Relaxed structures: Al3B5P5As3

In Al3B5P5As3, one Al atom in 9 (site 2 of 3) was replaced by Ti or Hg. All runs used one cell of 48 atoms, in which the atoms and the lattice relaxed.

Al3B5P5As3 (P3m1), relaxed in r2SCAN (our DFT code):
{"group": "P3m1", "cell": {"a": 3.483, "c": 23.737}, "sites": [["Al", "1b", "1/3", "2/3", 0.634], ["Al", "1c", "2/3", "1/3", 0.2399], ["Al", "1c", "2/3", "1/3", 0.4931], ["As", "1b", "1/3", "2/3", 0.0248], ["As", "1c", "2/3", "1/3", 0.6812], ["As", "1c", "2/3", "1/3", 0.9079], ["B", "1b", "1/3", "2/3", 0.1137], ["B", "1b", "1/3", "2/3", 0.3665], ["B", "1b", "1/3", "2/3", 0.8783], ["B", "1c", "2/3", "1/3", 0.7686], ["B", "1c", "2/3", "1/3", 0.996], ["P", "1b", "1/3", "2/3", 0.2828], ["P", "1b", "1/3", "2/3", 0.5359], ["P", "1b", "1/3", "2/3", 0.7947], ["P", "1c", "2/3", "1/3", 0.1396], ["P", "1c", "2/3", "1/3", 0.3929]]}

Al3B5P5As3 (P3m1), relaxed in PBEsol (our DFT code):
{"group": "P3m1", "cell": {"a": 3.455, "c": 23.744}, "sites": [["Al", "1b", "1/3", "2/3", 0.2388], ["Al", "1b", "1/3", "2/3", 0.4918], ["Al", "1c", "2/3", "1/3", 0.6333], ["As", "1b", "1/3", "2/3", 0.6831], ["As", "1b", "1/3", "2/3", 0.9084], ["As", "1c", "2/3", "1/3", 0.0247], ["B", "1b", "1/3", "2/3", 0.7703], ["B", "1b", "1/3", "2/3", 0.9961], ["B", "1c", "2/3", "1/3", 0.1133], ["B", "1c", "2/3", "1/3", 0.3662], ["B", "1c", "2/3", "1/3", 0.879], ["P", "1b", "1/3", "2/3", 0.1386], ["P", "1b", "1/3", "2/3", 0.3918], ["P", "1c", "2/3", "1/3", 0.2829], ["P", "1c", "2/3", "1/3", 0.536], ["P", "1c", "2/3", "1/3", 0.7957]]}

Al3B5P5As3 (P3m1), relaxed in r2SCAN+D3(BJ) (our DFT code):
{"group": "P3m1", "cell": {"a": 3.466, "c": 23.658}, "sites": [["Al", "1b", "1/3", "2/3", 0.5071], ["Al", "1b", "1/3", "2/3", 0.7603], ["Al", "1c", "2/3", "1/3", 0.3662], ["As", "1b", "1/3", "2/3", 0.0921], ["As", "1b", "1/3", "2/3", 0.3186], ["As", "1c", "2/3", "1/3", 0.9752], ["B", "1b", "1/3", "2/3", 0.004], ["B", "1b", "1/3", "2/3", 0.2312], ["B", "1c", "2/3", "1/3", 0.1216], ["B", "1c", "2/3", "1/3", 0.6334], ["B", "1c", "2/3", "1/3", 0.8863], ["P", "1b", "1/3", "2/3", 0.6072], ["P", "1b", "1/3", "2/3", 0.8605], ["P", "1c", "2/3", "1/3", 0.2052], ["P", "1c", "2/3", "1/3", 0.464], ["P", "1c", "2/3", "1/3", 0.7171]]}

Al3B5P5As3 (P3m1), relaxed in HISS (our DFT code):
{"group": "P3m1", "cell": {"a": 3.462, "c": 23.608}, "sites": [["Al", "1b", "1/3", "2/3", 0.5068], ["Al", "1b", "1/3", "2/3", 0.7603], ["Al", "1c", "2/3", "1/3", 0.3655], ["As", "1b", "1/3", "2/3", 0.0921], ["As", "1b", "1/3", "2/3", 0.3185], ["As", "1c", "2/3", "1/3", 0.9754], ["B", "1b", "1/3", "2/3", 0.004], ["B", "1b", "1/3", "2/3", 0.231], ["B", "1c", "2/3", "1/3", 0.1214], ["B", "1c", "2/3", "1/3", 0.6335], ["B", "1c", "2/3", "1/3", 0.8867], ["P", "1b", "1/3", "2/3", 0.6074], ["P", "1b", "1/3", "2/3", 0.8609], ["P", "1c", "2/3", "1/3", 0.2052], ["P", "1c", "2/3", "1/3", 0.464], ["P", "1c", "2/3", "1/3", 0.7173]]}

Al3B5P5As3 (P3m1), relaxed in HSE06 (VASP):
{"group": "P3m1", "cell": {"a": 3.47, "c": 23.675}, "sites": [["Al", "1b", "1/3", "2/3", 0.5069], ["Al", "1b", "1/3", "2/3", 0.7603], ["Al", "1c", "2/3", "1/3", 0.3657], ["As", "1b", "1/3", "2/3", 0.0922], ["As", "1b", "1/3", "2/3", 0.3185], ["As", "1c", "2/3", "1/3", 0.9754], ["B", "1b", "1/3", "2/3", 0.004], ["B", "1b", "1/3", "2/3", 0.231], ["B", "1c", "2/3", "1/3", 0.1215], ["B", "1c", "2/3", "1/3", 0.6335], ["B", "1c", "2/3", "1/3", 0.8865], ["P", "1b", "1/3", "2/3", 0.6075], ["P", "1b", "1/3", "2/3", 0.8608], ["P", "1c", "2/3", "1/3", 0.2052], ["P", "1c", "2/3", "1/3", 0.464], ["P", "1c", "2/3", "1/3", 0.7171]]}

Ti substituting for Al (site 2 of 3) in Al3B5P5As3 (P3m1), 1 in 9, spin-polarized, relaxed in r2SCAN (our DFT code):
{"group": "P31m", "cell": {"a": 5.986, "c": 24.014}, "sites": [["Al", "1a", 0, 0, 0.2386], ["Al", "2b", "1/3", "2/3", 0.2372], ["Al", "2b", "1/3", "2/3", 0.492], ["Al", "3c", 0, 0.6625, 0.6361], ["As", "1a", 0, 0, 0.6834], ["As", "1a", 0, 0, 0.9091], ["As", "2b", "1/3", "2/3", 0.6853], ["As", "2b", "1/3", "2/3", 0.909], ["As", "3c", 0, 0.6669, 0.0247], ["B", "1a", 0, 0, 0.7705], ["B", "1a", 0, 0, 0.9961], ["B", "2b", "1/3", "2/3", 0.7716], ["B", "2b", "1/3", "2/3", 0.9961], ["B", "3c", 0, 0.6653, 0.3635], ["B", "3c", 0, 0.6669, 0.1126], ["B", "3c", 0, 0.6671, 0.8797], ["P", "1a", 0, 0, 0.1387], ["P", "1a", 0, 0, 0.3859], ["P", "2b", "1/3", "2/3", 0.1381], ["P", "2b", "1/3", "2/3", 0.3911], ["P", "3c", 0, 0.6638, 0.2806], ["P", "3c", 0, 0.6669, 0.797], ["P", "3c", 0, 0.675, 0.5393], ["Ti", "1a", 0, 0, 0.4869]]}

Ti substituting for Al (site 2 of 3) in Al3B5P5As3 (P3m1), 1 in 9, spin-polarized, relaxed in PBEsol (our DFT code):
{"group": "P31m", "cell": {"a": 5.917, "c": 24.084}, "sites": [["Al", "1a", 0, 0, 0.2373], ["Al", "2b", "1/3", "2/3", 0.2357], ["Al", "2b", "1/3", "2/3", 0.4903], ["Al", "3c", 0, 0.6605, 0.6355], ["As", "1a", 0, 0, 0.6854], ["As", "1a", 0, 0, 0.9098], ["As", "2b", "1/3", "2/3", 0.688], ["As", "2b", "1/3", "2/3", 0.9097], ["As", "3c", 0, 0.6669, 0.0247], ["B", "1a", 0, 0, 0.7723], ["B", "1a", 0, 0, 0.9962], ["B", "2b", "1/3", "2/3", 0.7737], ["B", "2b", "1/3", "2/3", 0.9962], ["B", "3c", 0, 0.6647, 0.3629], ["B", "3c", 0, 0.6669, 0.112], ["B", "3c", 0, 0.6672, 0.8805], ["P", "1a", 0, 0, 0.1377], ["P", "1a", 0, 0, 0.3846], ["P", "2b", "1/3", "2/3", 0.137], ["P", "2b", "1/3", "2/3", 0.3898], ["P", "3c", 0, 0.6635, 0.2807], ["P", "3c", 0, 0.6672, 0.7984], ["P", "3c", 0, 0.6815, 0.5393], ["Ti", "1a", 0, 0, 0.4843]]}

Ti substituting for Al (site 2 of 3) in Al3B5P5As3 (P3m1), 1 in 9, spin-polarized, relaxed in r2SCAN+D3(BJ) (our DFT code):
{"group": "P31m", "cell": {"a": 5.95, "c": 23.95}, "sites": [["Al", "1a", 0, 0, 0.2384], ["Al", "2b", "1/3", "2/3", 0.2369], ["Al", "2b", "1/3", "2/3", 0.4917], ["Al", "3c", 0, 0.6621, 0.6358], ["As", "1a", 0, 0, 0.6838], ["As", "1a", 0, 0, 0.9093], ["As", "2b", "1/3", "2/3", 0.6858], ["As", "2b", "1/3", "2/3", 0.9092], ["As", "3c", 0, 0.6669, 0.0248], ["B", "1a", 0, 0, 0.7708], ["B", "1a", 0, 0, 0.9961], ["B", "2b", "1/3", "2/3", 0.772], ["B", "2b", "1/3", "2/3", 0.9961], ["B", "3c", 0, 0.6651, 0.3634], ["B", "3c", 0, 0.6669, 0.1125], ["B", "3c", 0, 0.6671, 0.8798], ["P", "1a", 0, 0, 0.1386], ["P", "1a", 0, 0, 0.3855], ["P", "2b", "1/3", "2/3", 0.138], ["P", "2b", "1/3", "2/3", 0.3909], ["P", "3c", 0, 0.6636, 0.2806], ["P", "3c", 0, 0.667, 0.7973], ["P", "3c", 0, 0.6759, 0.5393], ["Ti", "1a", 0, 0, 0.4862]]}

Hg substituting for Al (site 2 of 3) in Al3B5P5As3 (P3m1), 1 in 9, relaxed in r2SCAN (our DFT code):
{"group": "P31m", "cell": {"a": 6.006, "c": 23.972}, "sites": [["Al", "1a", 0, 0, 0.2389], ["Al", "2b", "1/3", "2/3", 0.2377], ["Al", "2b", "1/3", "2/3", 0.4932], ["Al", "3c", 0, 0.6641, 0.6348], ["As", "1a", 0, 0, 0.6834], ["As", "1a", 0, 0, 0.909], ["As", "2b", "1/3", "2/3", 0.6847], ["As", "2b", "1/3", "2/3", 0.9089], ["As", "3c", 0, 0.6668, 0.0248], ["B", "1a", 0, 0, 0.7704], ["B", "1a", 0, 0, 0.9961], ["B", "2b", "1/3", "2/3", 0.771], ["B", "2b", "1/3", "2/3", 0.9961], ["B", "3c", 0, 0.6666, 0.3639], ["B", "3c", 0, 0.6669, 0.1128], ["B", "3c", 0, 0.667, 0.8795], ["Hg", "1a", 0, 0, 0.4848], ["P", "1a", 0, 0, 0.1389], ["P", "1a", 0, 0, 0.3861], ["P", "2b", "1/3", "2/3", 0.1384], ["P", "2b", "1/3", "2/3", 0.3917], ["P", "3c", 0, 0.6551, 0.5396], ["P", "3c", 0, 0.6642, 0.2808], ["P", "3c", 0, 0.6668, 0.7967]]}

Hg substituting for Al (site 2 of 3) in Al3B5P5As3 (P3m1), 1 in 9, relaxed in PBEsol (our DFT code):
{"group": "P31m", "cell": {"a": 5.961, "c": 23.961}, "sites": [["Al", "1a", 0, 0, 0.2382], ["Al", "2b", "1/3", "2/3", 0.2367], ["Al", "2b", "1/3", "2/3", 0.4922], ["Al", "3c", 0, 0.6643, 0.6348], ["As", "1a", 0, 0, 0.6849], ["As", "1a", 0, 0, 0.9092], ["As", "2b", "1/3", "2/3", 0.6861], ["As", "2b", "1/3", "2/3", 0.9092], ["As", "3c", 0, 0.6669, 0.0246], ["B", "1a", 0, 0, 0.7716], ["B", "1a", 0, 0, 0.9961], ["B", "2b", "1/3", "2/3", 0.7722], ["B", "2b", "1/3", "2/3", 0.9961], ["B", "3c", 0, 0.6661, 0.3638], ["B", "3c", 0, 0.6669, 0.88], ["B", "3c", 0, 0.667, 0.1124], ["Hg", "1a", 0, 0, 0.4841], ["P", "1a", 0, 0, 0.1381], ["P", "1a", 0, 0, 0.3855], ["P", "2b", "1/3", "2/3", 0.1373], ["P", "2b", "1/3", "2/3", 0.3909], ["P", "3c", 0, 0.6563, 0.5395], ["P", "3c", 0, 0.664, 0.2811], ["P", "3c", 0, 0.6668, 0.7974]]}

Hg substituting for Al (site 2 of 3) in Al3B5P5As3 (P3m1), 1 in 9, relaxed in r2SCAN+D3(BJ) (our DFT code):
{"group": "P31m", "cell": {"a": 5.975, "c": 23.893}, "sites": [["Al", "1a", 0, 0, 0.2387], ["Al", "2b", "1/3", "2/3", 0.2375], ["Al", "2b", "1/3", "2/3", 0.4929], ["Al", "3c", 0, 0.6641, 0.6348], ["As", "1a", 0, 0, 0.6837], ["As", "1a", 0, 0, 0.909], ["As", "2b", "1/3", "2/3", 0.685], ["As", "2b", "1/3", "2/3", 0.909], ["As", "3c", 0, 0.6669, 0.0248], ["B", "1a", 0, 0, 0.7706], ["B", "1a", 0, 0, 0.9961], ["B", "2b", "1/3", "2/3", 0.7712], ["B", "2b", "1/3", "2/3", 0.9962], ["B", "3c", 0, 0.6664, 0.3639], ["B", "3c", 0, 0.6669, 0.1128], ["B", "3c", 0, 0.667, 0.8796], ["Hg", "1a", 0, 0, 0.4847], ["P", "1a", 0, 0, 0.1388], ["P", "1a", 0, 0, 0.3859], ["P", "2b", "1/3", "2/3", 0.1383], ["P", "2b", "1/3", "2/3", 0.3916], ["P", "3c", 0, 0.655, 0.5396], ["P", "3c", 0, 0.6641, 0.2808], ["P", "3c", 0, 0.6669, 0.7968]]}

Hg substituting for Al (site 2 of 3) in Al3B5P5As3 (P3m1), 1 in 9, relaxed in HSE06 (our DFT code):
{"group": "P31m", "cell": {"a": 5.985, "c": 23.934}, "sites": [["Al", "1a", 0, 0, 0.2386], ["Al", "2b", "1/3", "2/3", 0.2374], ["Al", "2b", "1/3", "2/3", 0.4928], ["Al", "3c", 0, 0.6639, 0.6349], ["As", "1a", 0, 0, 0.6839], ["As", "1a", 0, 0, 0.909], ["As", "2b", "1/3", "2/3", 0.6854], ["As", "2b", "1/3", "2/3", 0.909], ["As", "3c", 0, 0.6668, 0.0247], ["B", "1a", 0, 0, 0.7709], ["B", "1a", 0, 0, 0.9962], ["B", "2b", "1/3", "2/3", 0.7716], ["B", "2b", "1/3", "2/3", 0.9962], ["B", "3c", 0, 0.6664, 0.3639], ["B", "3c", 0, 0.6669, 0.1125], ["B", "3c", 0, 0.667, 0.8798], ["Hg", "1a", 0, 0, 0.4849], ["P", "1a", 0, 0, 0.1384], ["P", "1a", 0, 0, 0.3859], ["P", "2b", "1/3", "2/3", 0.1379], ["P", "2b", "1/3", "2/3", 0.3912], ["P", "3c", 0, 0.6547, 0.5396], ["P", "3c", 0, 0.6641, 0.2808], ["P", "3c", 0, 0.6669, 0.797]]}
